Relaxed structures: Al2NP

In Al2NP, one N atom in 7 was replaced by C or O. All runs used one cell of 28 atoms, in which the atoms and the lattice relaxed.

C substituting for N in Al2NP (R-3m), 1 in 7, relaxed in r2SCAN (VASP):
{"group": "R-3", "cell": {"a": 8.296, "c": 16.595}, "sites": [["Al", "6c", 0, 0, 0.2637], ["Al", "18f", 0.0452, 0.2331, 0.9315], ["Al", "18f", 0.0477, 0.2373, 0.4017], ["C", "3a", 0, 0, 0], ["N", "18f", 0.045, 0.2335, 0.6664], ["P", "3b", 0, 0, 0.5], ["P", "18f", 0.0458, 0.2409, 0.1692]]}
